Relaxed structures: Ge2Si3

In Ge2Si3, one Ge atom in 16 (next to 2 Ge and 2 Si) was replaced by As, In or Sb. All runs used one cell of 40 atoms, in which the atoms and the lattice relaxed.

Ge2Si3 (P-1), relaxed in r2SCAN:
{"group": "P-1", "cell": {"a": 3.908, "b": 5.523, "c": 10.339, "alpha": 105.48, "beta": 100.89, "gamma": 90.01}, "sites": [["Ge", "2i", 0.0506, 0.1804, 0.1015], ["Ge", "2i", 0.1527, 0.0231, 0.3052], ["Si", "2i", 0.2517, 0.3804, 0.5035], ["Si", "2i", 0.3501, 0.2312, 0.7], ["Si", "2i", 0.4501, 0.5694, 0.9001]]}

Ge2Si3 (P-1), relaxed in PBE:
{"group": "P-1", "cell": {"a": 3.941, "b": 5.57, "c": 10.426, "alpha": 105.48, "beta": 100.9, "gamma": 90.02}, "sites": [["Ge", "2i", 0.0507, 0.1812, 0.1019], ["Ge", "2i", 0.1532, 0.0228, 0.3062], ["Si", "2i", 0.252, 0.3816, 0.5042], ["Si", "2i", 0.3501, 0.2325, 0.7], ["Si", "2i", 0.4501, 0.5683, 0.9001]]}

As substituting for Ge (next to 2 Ge and 2 Si) in Ge2Si3 (P-1), 1 in 16, relaxed in r2SCAN:
40
Lattice="-1.5037 7.7921 5.331 1.5158 7.7883 -5.322 -8.6403 -1.9573 -5.3156" pbc="T T T"
Si -4.871 7.77 -7.805
Si -7.118 3.864 -7.099
Si -7.113 7.803 -7.095
Si -3.408 3.885 -5.975
Si -3.403 7.789 -5.97
Ge -7.49 1.941 -5.722
As -7.488 5.834 -5.739
Ge -7.485 9.725 -5.717
Ge 0.366 7.788 -4.909
Si -3.698 5.836 -4.68
Si -3.709 9.739 -4.664
Ge -5.962 1.934 -3.813
Ge -5.927 5.836 -3.772
Ge -5.959 9.742 -3.807
Ge -5.948 13.627 -3.816
Si -0.017 5.855 -3.561
Si -0.008 9.72 -3.556
Si -2.237 1.936 -2.834
Si -2.248 5.834 -2.825
Si -2.237 9.742 -2.826
Si -6.402 3.869 -2.478
Si -6.398 7.804 -2.476
Si -6.379 11.692 -2.475
Si -8.63 3.878 -1.748
Si -8.627 7.792 -1.744
Ge -2.673 -0.004 -1.502
Ge -2.668 3.882 -1.498
Ge -2.672 7.788 -1.516
Ge -2.662 11.689 -1.493
Si -4.918 3.894 -0.653
Si -4.912 7.781 -0.643
Ge -8.993 5.835 -0.41
Ge -1.146 3.885 0.431
Ge -1.2 7.79 0.444
Ge -1.141 11.693 0.436
Si -5.214 5.836 0.66
Si -5.215 9.73 0.663
Si -1.507 5.824 1.779
Si -1.5 9.755 1.782
Si -3.748 5.848 2.496

As substituting for Ge (next to 2 Ge and 2 Si) in Ge2Si3 (P-1), 1 in 16, relaxed in PBE:
40
Lattice="-1.5131 7.8598 5.3624 1.5312 7.8671 -5.3681 -8.7611 -1.9739 -5.3664" pbc="T T T"
Si -4.947 7.849 -7.874
Si -7.213 3.905 -7.174
Si -7.208 7.881 -7.176
Si -3.471 3.925 -6.027
Si -3.461 7.864 -6.028
Ge -7.593 1.968 -5.777
As -7.588 5.893 -5.786
Ge -7.583 9.82 -5.779
Ge 0.362 7.864 -4.951
Si -3.739 5.896 -4.72
Si -3.748 9.834 -4.711
Ge -6.015 13.754 -3.859
Ge -6.033 1.951 -3.848
Ge -5.985 5.89 -3.801
Ge -6.025 9.835 -3.849
Si -0.012 5.913 -3.584
Si -0.007 9.817 -3.584
Si -2.263 1.955 -2.871
Si -2.268 5.891 -2.862
Si -2.258 9.833 -2.865
Si -6.49 3.906 -2.506
Si -6.488 7.876 -2.51
Si -6.465 11.803 -2.506
Si -8.742 3.911 -1.786
Si -8.742 7.864 -1.788
Ge -2.719 -0.001 -1.525
Ge -2.714 3.92 -1.523
Ge -2.727 7.863 -1.545
Ge -2.703 11.804 -1.524
Si -4.995 3.93 -0.669
Si -4.992 7.85 -0.668
Ge -9.106 5.888 -0.427
Ge -1.165 3.916 0.428
Ge -1.231 7.858 0.436
Ge -1.154 11.801 0.427
Si -5.273 5.891 0.651
Si -5.269 9.818 0.652
Si -1.525 5.876 1.787
Si -1.52 9.843 1.785
Si -3.786 5.9 2.493

In substituting for Ge (next to 2 Ge and 2 Si) in Ge2Si3 (P-1), 1 in 16, relaxed in r2SCAN:
40
Lattice="-1.5123 7.8271 5.3453 1.5134 7.8287 -5.3473 -8.6808 -1.9569 -5.3409" pbc="T T T"
Si -4.897 7.859 -7.871
Si -7.125 3.81 -7.195
Si -7.135 7.93 -7.198
Si -3.436 3.917 -5.997
Si -3.431 7.818 -6.008
Ge -7.527 1.938 -5.764
In -7.519 5.871 -5.76
Ge -7.524 9.806 -5.767
Ge 0.36 7.827 -4.925
Si -3.712 5.874 -4.666
Si -3.711 9.762 -4.686
Ge -5.977 1.981 -3.851
Ge -5.969 9.759 -3.856
Ge -6.003 13.699 -3.834
Ge -5.924 5.871 -3.748
Si 0.009 5.84 -3.6
Si -0.007 9.814 -3.605
Si -2.275 1.98 -2.811
Si -2.227 5.88 -2.838
Si -2.249 9.768 -2.834
Si -6.411 3.914 -2.471
Si -6.423 7.83 -2.478
Si -6.402 11.71 -2.524
Si -8.674 3.931 -1.771
Si -8.682 7.812 -1.775
Ge -2.684 -0.003 -1.504
Ge -2.706 3.941 -1.507
Ge -2.712 7.824 -1.493
Ge -2.702 11.723 -1.517
Si -4.949 3.904 -0.625
Si -4.963 7.844 -0.64
Ge -9.043 5.872 -0.41
Ge -1.165 3.938 0.395
Ge -1.164 11.716 0.389
Ge -1.248 7.828 0.459
Si -5.257 5.876 0.666
Si -5.233 9.802 0.667
Si -1.552 5.87 1.786
Si -1.558 9.788 1.785
Si -3.787 5.854 2.521

In substituting for Ge (next to 2 Ge and 2 Si) in Ge2Si3 (P-1), 1 in 16, relaxed in PBE:
40
Lattice="-1.5246 7.8921 5.3905 1.5263 7.8939 -5.3926 -8.7524 -1.9735 -5.3858" pbc="T T T"
Si -4.939 7.925 -7.931
Si -7.182 3.844 -7.26
Si -7.193 7.995 -7.263
Si -3.468 7.883 -6.056
Si -3.472 3.95 -6.045
Ge -7.585 1.954 -5.814
In -7.574 5.92 -5.814
Ge -7.581 9.887 -5.817
Ge 0.359 7.891 -4.964
Si -3.736 5.923 -4.707
Si -3.733 9.843 -4.728
Ge -6.017 1.998 -3.876
Ge -6.009 9.839 -3.881
Ge -6.044 13.813 -3.859
Ge -5.969 5.92 -3.776
Si 0.008 5.888 -3.625
Si -0.008 9.897 -3.63
Si -2.244 5.93 -2.869
Si -2.265 9.848 -2.864
Si -2.293 1.997 -2.841
Si -6.465 3.947 -2.485
Si -6.478 7.894 -2.491
Si -6.456 11.806 -2.538
Si -8.744 3.963 -1.791
Si -8.752 7.877 -1.795
Ge -2.715 -0.003 -1.524
Ge -2.738 3.974 -1.527
Ge -2.741 7.888 -1.511
Ge -2.733 11.821 -1.537
Si -4.998 3.936 -0.627
Si -5.01 7.909 -0.642
Ge -9.113 5.921 -0.415
Ge -1.18 3.972 0.4
Ge -1.178 11.812 0.394
Ge -1.254 7.892 0.463
Si -5.292 5.924 0.67
Si -5.268 9.884 0.671
Si -1.565 5.919 1.807
Si -1.572 9.868 1.806
Si -3.816 5.902 2.535

Sb substituting for Ge (next to 2 Ge and 2 Si) in Ge2Si3 (P-1), 1 in 16, relaxed in r2SCAN:
40
Lattice="-1.5161 7.8173 5.3371 1.5157 7.8244 -5.3478 -8.6772 -1.9514 -5.33" pbc="T T T"
Si -4.876 7.835 -7.858
Si -7.121 3.782 -7.197
Si -7.127 7.959 -7.204
Si -3.427 3.908 -5.996
Si -3.421 7.825 -6.002
Ge -7.524 9.814 -5.752
Ge -7.526 1.93 -5.745
Sb -7.528 5.873 -5.75
Ge 0.364 7.823 -4.931
Si -3.691 5.87 -4.694
Si -3.718 9.771 -4.688
Ge -5.975 1.965 -3.839
Ge -5.973 9.771 -3.846
Ge -5.99 13.688 -3.845
Ge -5.876 5.866 -3.691
Si -0.013 5.861 -3.605
Si -0.022 9.785 -3.609
Si -2.264 1.964 -2.826
Si -2.24 5.864 -2.842
Si -2.25 9.778 -2.846
Si -6.425 3.882 -2.464
Si -6.433 7.854 -2.472
Si -6.39 11.725 -2.518
Si -8.672 3.923 -1.762
Si -8.678 7.812 -1.766
Ge -2.683 0.001 -1.504
Ge -2.7 3.921 -1.509
Ge -2.72 7.823 -1.537
Ge -2.694 11.729 -1.518
Si -4.945 3.908 -0.636
Si -4.955 7.825 -0.644
Ge -9.04 5.868 -0.418
Ge -1.164 3.916 0.406
Ge -1.162 11.721 0.4
Ge -1.333 7.818 0.481
Si -5.249 5.867 0.66
Si -5.237 9.782 0.659
Si -1.543 5.833 1.794
Si -1.544 9.806 1.79
Si -3.784 5.86 2.507

Sb substituting for Ge (next to 2 Ge and 2 Si) in Ge2Si3 (P-1), 1 in 16, relaxed in PBE:
40
Lattice="-1.5266 7.8781 5.3746 1.5312 7.8944 -5.3975 -8.7581 -1.9663 -5.3737" pbc="T T T"
Si -4.922 7.905 -7.922
Si -7.186 3.818 -7.264
Si -7.189 8.027 -7.275
Si -3.458 7.894 -6.056
Si -3.467 3.944 -6.047
Ge -7.592 1.949 -5.795
Sb -7.592 5.925 -5.801
Ge -7.587 9.899 -5.807
Ge 0.364 7.891 -4.976
Si -3.716 5.923 -4.741
Si -3.741 9.857 -4.737
Ge -6.02 1.98 -3.866
Ge -6.016 9.855 -3.878
Ge -6.031 13.803 -3.881
Ge -5.917 5.915 -3.717
Si -0.013 5.915 -3.631
Si -0.021 9.87 -3.639
Si -2.281 1.98 -2.859
Si -2.257 5.913 -2.878
Si -2.265 9.861 -2.884
Si -6.486 3.914 -2.483
Si -6.494 7.921 -2.494
Si -6.449 11.825 -2.54
Si -8.749 3.952 -1.787
Si -8.754 7.876 -1.795
Ge -2.753 7.889 -1.566
Ge -2.717 0.002 -1.524
Ge -2.733 3.954 -1.532
Ge -2.725 11.83 -1.547
Si -5.006 7.887 -0.655
Si -4.998 3.939 -0.645
Ge -9.116 5.916 -0.429
Ge -1.178 3.945 0.408
Ge -1.173 11.819 0.397
Ge -1.35 7.882 0.479
Si -5.287 5.914 0.658
Si -5.273 9.862 0.654
Si -1.555 5.879 1.81
Si -1.556 9.888 1.803
Si -3.813 5.906 2.514
